Relaxed structures: MgCu6Zn

Biaxial strain was applied to MgCu6Zn in the (110) plane. Positive strain is tensile. The atoms and the rest of the lattice relaxed, so that the only stress is the imposed one.

MgCu6Zn (P4/mmm), relaxed in r2SCAN (VASP):
{"group": "P4/mmm", "cell": {"a": 3.686, "c": 7.332}, "sites": [["Cu", "1c", 0.5, 0.5, 0], ["Cu", "1d", 0.5, 0.5, 0.5], ["Cu", "4i", 0, 0.5, 0.2418], ["Mg", "1b", 0, 0, 0.5], ["Zn", "1a", 0, 0, 0]]}

MgCu6Zn (P4/mmm), relaxed in PBEsol (VASP):
{"group": "P4/mmm", "cell": {"a": 3.674, "c": 7.306}, "sites": [["Cu", "1c", 0.5, 0.5, 0], ["Cu", "1d", 0.5, 0.5, 0.5], ["Cu", "4i", 0, 0.5, 0.2415], ["Mg", "1b", 0, 0, 0.5], ["Zn", "1a", 0, 0, 0]]}

MgCu6Zn (P4/mmm), -1.6% biaxial strain in the (110) plane, relaxed in r2SCAN (VASP):
{"group": "Cmmm", "cell": {"a": 5.128, "b": 5.278, "c": 7.217}, "sites": [["Cu", "2b", 0, 0.5, 0], ["Cu", "2c", 0, 0.5, 0.5], ["Cu", "8m", 0.25, 0.25, 0.2423], ["Mg", "2d", 0, 0, 0.5], ["Zn", "2a", 0, 0, 0]]}

MgCu6Zn (P4/mmm), -1.6% biaxial strain in the (110) plane, relaxed in PBEsol (VASP):
{"group": "Cmmm", "cell": {"a": 5.113, "b": 5.263, "c": 7.189}, "sites": [["Cu", "2b", 0, 0.5, 0], ["Cu", "2c", 0, 0.5, 0.5], ["Cu", "8m", 0.25, 0.25, 0.2419], ["Mg", "2d", 0, 0, 0.5], ["Zn", "2a", 0, 0, 0]]}

MgCu6Zn (P4/mmm), -0.8% biaxial strain in the (110) plane, relaxed in r2SCAN (VASP):
{"group": "Cmmm", "cell": {"a": 5.17, "b": 5.245, "c": 7.276}, "sites": [["Cu", "2b", 0, 0.5, 0], ["Cu", "2c", 0, 0.5, 0.5], ["Cu", "8m", 0.25, 0.25, 0.242], ["Mg", "2d", 0, 0, 0.5], ["Zn", "2a", 0, 0, 0]]}

MgCu6Zn (P4/mmm), -0.8% biaxial strain in the (110) plane, relaxed in PBEsol (VASP):
{"group": "Cmmm", "cell": {"a": 5.154, "b": 5.229, "c": 7.247}, "sites": [["Cu", "2b", 0, 0.5, 0], ["Cu", "2c", 0, 0.5, 0.5], ["Cu", "8m", 0.25, 0.25, 0.2417], ["Mg", "2d", 0, 0, 0.5], ["Zn", "2a", 0, 0, 0]]}

MgCu6Zn (P4/mmm), +0.8% biaxial strain in the (110) plane, relaxed in r2SCAN (VASP):
{"group": "Cmmm", "cell": {"a": 5.178, "b": 5.253, "c": 7.393}, "sites": [["Cu", "2b", 0, 0.5, 0], ["Cu", "2c", 0, 0.5, 0.5], ["Cu", "8m", 0.25, 0.25, 0.2417], ["Mg", "2d", 0, 0, 0.5], ["Zn", "2a", 0, 0, 0]]}

MgCu6Zn (P4/mmm), +0.8% biaxial strain in the (110) plane, relaxed in PBEsol (VASP):
{"group": "Cmmm", "cell": {"a": 5.163, "b": 5.238, "c": 7.364}, "sites": [["Cu", "2b", 0, 0.5, 0], ["Cu", "2c", 0, 0.5, 0.5], ["Cu", "8m", 0.25, 0.25, 0.2413], ["Mg", "2d", 0, 0, 0.5], ["Zn", "2a", 0, 0, 0]]}

MgCu6Zn (P4/mmm), +1.6% biaxial strain in the (110) plane, relaxed in r2SCAN (VASP):
{"group": "Cmmm", "cell": {"a": 5.149, "b": 5.295, "c": 7.452}, "sites": [["Cu", "2b", 0, 0.5, 0], ["Cu", "2c", 0, 0.5, 0.5], ["Cu", "8m", 0.25, 0.25, 0.2415], ["Mg", "2d", 0, 0, 0.5], ["Zn", "2a", 0, 0, 0]]}

MgCu6Zn (P4/mmm), +1.6% biaxial strain in the (110) plane, relaxed in PBEsol (VASP):
{"group": "Cmmm", "cell": {"a": 5.133, "b": 5.279, "c": 7.423}, "sites": [["Cu", "2b", 0, 0.5, 0], ["Cu", "2c", 0, 0.5, 0.5], ["Cu", "8m", 0.25, 0.25, 0.2413], ["Mg", "2d", 0, 0, 0.5], ["Zn", "2a", 0, 0, 0]]}

MgCu6Zn (P4/mmm), +1.6% biaxial strain in the (110) plane, other dimensions held, relaxed in r2SCAN (VASP):
{"group": "Cmmm", "cell": {"a": 5.212, "b": 5.295, "c": 7.452}, "sites": [["Cu", "2b", 0, 0.5, 0], ["Cu", "2c", 0, 0.5, 0.5], ["Cu", "8m", 0.25, 0.25, 0.2411], ["Mg", "2d", 0, 0, 0.5], ["Zn", "2a", 0, 0, 0]]}

MgCu6Zn (P4/mmm), +1.6% biaxial strain in the (110) plane, other dimensions held, relaxed in PBEsol (VASP):
{"group": "Cmmm", "cell": {"a": 5.196, "b": 5.279, "c": 7.423}, "sites": [["Cu", "2b", 0, 0.5, 0], ["Cu", "2c", 0, 0.5, 0.5], ["Cu", "8m", 0.25, 0.25, 0.241], ["Mg", "2d", 0, 0, 0.5], ["Zn", "2a", 0, 0, 0]]}
